Computed properties of Sn2CdZnO4 (P4/mmm)

This crystal was built from Mg2CdZnO4 (P4/mmm; itself made from Mg3ZnO4 by substitution) by replacing Mg by Sn.

PBEsol: plane-wave DFT, gave the structure
MACE-MPA-0: machine-learned potential, relaxed for itself

Computing times, on virtual CPUs of a shared Intel Xeon (Granite Rapids) server
Method | k-points | One run
PBEsol | 9×9×9 | 47 s on 1 CPU
HSE06 | 5×5×5 | 2 min on 2 CPUs
MACE-MPA-0 | n/a | under 1 s on 1 CPU
One run is the wall time to compute the 8-atom cell from scratch, at fixed geometry with those k-points, plus any analysis of its bands, orbitals and charges, which differs between methods.

A machine-learned potential finds that this structure, once disturbed, distorts and gains at least 238 meV per atom. The density of states is a broadened average over interpolated bands, and can be 20% or more from the value at the Fermi level itself.

The crystal is tetragonal (P4/mmm). Its primitive cell in extended XYZ format, in Å:
8
Lattice="4.8205 0 0 0 4.8205 0 0 0 4.7526" pbc="T T T"
O 0 2.41 0
O 2.41 2.41 2.376
O 2.41 0 0
O 0 0 2.376
Sn 2.41 0 2.376
Sn 0 2.41 2.376
Zn 0 0 0
Cd 2.41 2.41 0

At 0 K, PBEsol finds it unstable, with imaginary vibration at the zone centre (down to 282i cm⁻¹).

Property | Method and value
Formation energy (eV/atom) | PBEsol gives −0.909, MACE-MPA-0 gives −0.970
Volume per atom (Å³) | PBEsol gives 13.80, MACE-MPA-0 gives 14.70
Bulk modulus (GPa) | PBEsol gives 125, MACE-MPA-0 gives 103
Density of states within 0.4 eV of E_F (states/eV per atom) | PBEsol gives 0.18
Shear modulus (GPa) | PBEsol gives 35, MACE-MPA-0 gives 19

It has no band gap in PBEsol, and the states at the Fermi level are mainly O p and Sn s.